Relaxed structures: CdZnSeTe

One point defect at a time was put into CdZnSeTe: Se vacancy; Zn-on-Te antisite; Cd interstitial. The perfect cell has 28 atoms. Its lattice was held, and the atoms relaxed.

CdZnSeTe (R3m), relaxed in HSE06:
{"group": "R3m", "cell": {"a": 4.323, "c": 21.521}, "sites": [["Cd", "3a", 0, 0, 0.0069], ["Se", "3a", 0, 0, 0.1297], ["Te", "3a", 0, 0, 0.6182], ["Zn", "3a", 0, 0, 0.4952]]}

A neutral Se vacancy in CdZnSeTe (R3m), 28-atom cell, relaxed in HSE06:
27
Lattice="-2.1616 6.24 -7.1737 -6.4848 1.248 7.1737 4.3232 4.992 7.1737" pbc="T T T"
Te -4.244 5.007 -1.295
Te -0.046 4.971 -1.136
Te -2.166 8.743 -1.045
Cd -4.441 7.483 -0.033
Cd 0.105 7.465 0.044
Cd -2.234 3.682 0.091
Cd 1.559 10.917 1.063
Se 0.032 7.415 2.702
Se -4.207 7.507 2.678
Se -2.245 3.797 2.771
Zn 0.136 10.04 3.136
Zn -2.094 6.271 3.411
Zn 2.179 6.312 3.507
Zn -4.333 10.024 3.547
Zn -5.77 5.863 3.593
Zn -4.457 2.316 3.7
Zn -0.02 3.289 3.658
Te -2.222 6.228 6.07
Te 2.265 6.162 6.163
Te -4.297 10.149 6.176
Te -4.683 2.304 6.363
Cd -2.091 8.785 7.133
Cd -4.37 4.898 7.231
Cd -0.027 5.067 7.281
Se -0.085 4.971 9.931
Se -4.296 5.104 9.91
Se -2.055 8.663 9.857

A neutral Se vacancy in CdZnSeTe (R3m), 28-atom cell, relaxed in PBEsol:
27
Lattice="-2.1348 6.1626 -7.0992 -6.4044 1.2325 7.0992 4.2696 4.9301 7.0992" pbc="T T T"
Te -4.193 4.946 -1.291
Te -0.065 4.917 -1.132
Te -2.138 8.625 -1.039
Cd -4.403 7.403 -0.033
Cd 0.127 7.384 0.043
Cd -2.22 3.616 0.096
Cd 1.542 10.779 1.122
Se -4.149 7.425 2.646
Se 0.031 7.331 2.679
Se -2.237 3.741 2.751
Zn 0.079 9.889 3.117
Zn -2.075 6.192 3.379
Zn 2.167 6.242 3.467
Zn -4.284 9.887 3.499
Zn -0.014 3.251 3.617
Zn -5.701 5.79 3.552
Zn -4.354 2.308 3.661
Te -2.195 6.148 6
Te 2.283 6.063 6.092
Te -4.235 10.072 6.102
Te -4.668 2.256 6.295
Cd -4.327 4.83 7.146
Cd -2.076 8.679 7.063
Cd -0.006 5.008 7.194
Se -0.071 4.907 9.825
Se -4.233 5.049 9.798
Se -2.021 8.544 9.752

A neutral Se vacancy in CdZnSeTe (R3m), 28-atom cell, relaxed in r2SCAN:
27
Lattice="-2.1525 6.2137 -7.1624 -6.4574 1.2427 7.1624 4.3049 4.9709 7.1624" pbc="T T T"
Te -4.228 4.988 -1.312
Te -0.061 4.953 -1.163
Te -2.154 8.7 -1.062
Cd -4.421 7.454 -0.029
Cd -2.235 3.664 0.097
Cd 0.109 7.428 0.051
Cd 1.551 10.869 1.091
Se 0.03 7.383 2.705
Se -4.183 7.479 2.676
Se -2.239 3.778 2.773
Zn 0.122 9.992 3.128
Zn -2.086 6.243 3.411
Zn 2.171 6.287 3.509
Zn -4.313 9.977 3.545
Zn -0.015 3.282 3.647
Zn -5.737 5.834 3.577
Zn -4.423 2.311 3.7
Te 2.263 6.13 6.149
Te -2.214 6.203 6.052
Te -4.28 10.114 6.161
Te -4.667 2.296 6.347
Cd -2.081 8.751 7.131
Cd -4.363 4.887 7.219
Cd -0.027 5.041 7.272
Se -2.042 8.621 9.847
Se -0.083 4.948 9.921
Se -4.275 5.087 9.895

A neutral Zn-on-Te antisite in CdZnSeTe (R3m), 28-atom cell, relaxed in HSE06:
{"group": "R3", "cell": {"a": 11.438, "c": 21.521}, "sites": [["Cd", "3a", 0, 0, 0.2783], ["Cd", "9b", 0.0674, 0.25, 0.9528], ["Cd", "9b", 0.1804, 0.7018, 0.269], ["Se", "3a", 0, 0, 0.1535], ["Se", "9b", 0.0487, 0.2448, 0.8298], ["Se", "9b", 0.1445, 0.7155, 0.1492], ["Te", "9b", 0.0725, 0.2558, 0.3304], ["Te", "9b", 0.1411, 0.7358, 0.6655], ["Zn", "3a", 0, 0, 0.6941], ["Zn", "3a", 0, 0, 0.8022], ["Zn", "9b", 0.0501, 0.2431, 0.454], ["Zn", "9b", 0.1465, 0.722, 0.79]]}

A neutral Zn-on-Te antisite in CdZnSeTe (R3m), 28-atom cell, relaxed in PBEsol:
{"group": "R3", "cell": {"a": 11.296, "c": 21.298}, "sites": [["Cd", "3a", 0, 0, 0.7227], ["Cd", "9b", 0.0335, 0.8544, 0.3975], ["Cd", "9b", 0.1513, 0.415, 0.7135], ["Se", "3a", 0, 0, 0.8476], ["Se", "9b", 0.0497, 0.8116, 0.5175], ["Se", "9b", 0.1383, 0.4235, 0.8372], ["Te", "9b", 0.0694, 0.5955, 0.668], ["Te", "9b", 0.1517, 0.4092, 0.3365], ["Zn", "3a", 0, 0, 0.196], ["Zn", "3a", 0, 0, 0.3041], ["Zn", "9b", 0.0548, 0.812, 0.8769], ["Zn", "9b", 0.1411, 0.4238, 0.2129]]}

A neutral Zn-on-Te antisite in CdZnSeTe (R3m), 28-atom cell, relaxed in r2SCAN:
{"group": "R3", "cell": {"a": 11.39, "c": 21.487}, "sites": [["Cd", "3a", 0, 0, 0.4366], ["Cd", "9b", 0.034, 0.8514, 0.1114], ["Cd", "9b", 0.1515, 0.4158, 0.4283], ["Se", "3a", 0, 0, 0.5614], ["Se", "9b", 0.0492, 0.8112, 0.2313], ["Se", "9b", 0.1377, 0.4227, 0.5516], ["Te", "9b", 0.0703, 0.808, 0.7151], ["Te", "9b", 0.1507, 0.4103, 0.0503], ["Zn", "3a", 0, 0, 0.0201], ["Zn", "3a", 0, 0, 0.9129], ["Zn", "9b", 0.0552, 0.8127, 0.5911], ["Zn", "9b", 0.1407, 0.424, 0.9271]]}

A neutral Cd interstitial in CdZnSeTe (R3m), 28-atom cell, relaxed in HSE06:
{"group": "R3", "cell": {"a": 11.438, "c": 21.521}, "sites": [["Cd", "3a", 0, 0, 0.2715], ["Cd", "3a", 0, 0, 0.8044], ["Cd", "9b", 0.0557, 0.2686, 0.938], ["Cd", "9b", 0.1432, 0.7039, 0.2727], ["Se", "3a", 0, 0, 0.1501], ["Se", "9b", 0.056, 0.2752, 0.8163], ["Se", "9b", 0.1347, 0.7021, 0.1508], ["Te", "3a", 0, 0, 0.6684], ["Te", "9b", 0.0649, 0.2391, 0.3314], ["Te", "9b", 0.1482, 0.7121, 0.6603], ["Zn", "3a", 0, 0, 0.9238], ["Zn", "9b", 0.029, 0.2255, 0.4535], ["Zn", "9b", 0.1469, 0.7095, 0.7845]]}

A neutral Cd interstitial in CdZnSeTe (R3m), 28-atom cell, relaxed in PBEsol:
{"group": "R3", "cell": {"a": 11.296, "c": 21.298}, "sites": [["Cd", "3a", 0, 0, 0.1945], ["Cd", "3a", 0, 0, 0.7293], ["Cd", "9b", 0.037, 0.8111, 0.3947], ["Cd", "9b", 0.1216, 0.3999, 0.7285], ["Se", "3a", 0, 0, 0.8508], ["Se", "9b", 0.0352, 0.8016, 0.5167], ["Se", "9b", 0.116, 0.3938, 0.8508], ["Te", "3a", 0, 0, 0.3305], ["Te", "9b", 0.0456, 0.8137, 0.0055], ["Te", "9b", 0.1593, 0.4272, 0.3352], ["Zn", "3a", 0, 0, 0.0748], ["Zn", "9b", 0.042, 0.8121, 0.8817], ["Zn", "9b", 0.1368, 0.4407, 0.2133]]}

A neutral Cd interstitial in CdZnSeTe (R3m), 28-atom cell, relaxed in r2SCAN:
{"group": "R3", "cell": {"a": 11.39, "c": 21.487}, "sites": [["Cd", "3a", 0, 0, 0.4436], ["Cd", "3a", 0, 0, 0.9056], ["Cd", "9b", 0.0374, 0.8125, 0.1087], ["Cd", "9b", 0.1212, 0.3991, 0.4438], ["Se", "3a", 0, 0, 0.565], ["Se", "9b", 0.035, 0.8014, 0.2307], ["Se", "9b", 0.1135, 0.3907, 0.5655], ["Te", "3a", 0, 0, 0.0435], ["Te", "9b", 0.0454, 0.8136, 0.7201], ["Te", "9b", 0.1587, 0.4273, 0.0497], ["Zn", "3a", 0, 0, 0.7866], ["Zn", "9b", 0.0422, 0.8129, 0.5965], ["Zn", "9b", 0.1369, 0.4415, 0.9281]]}
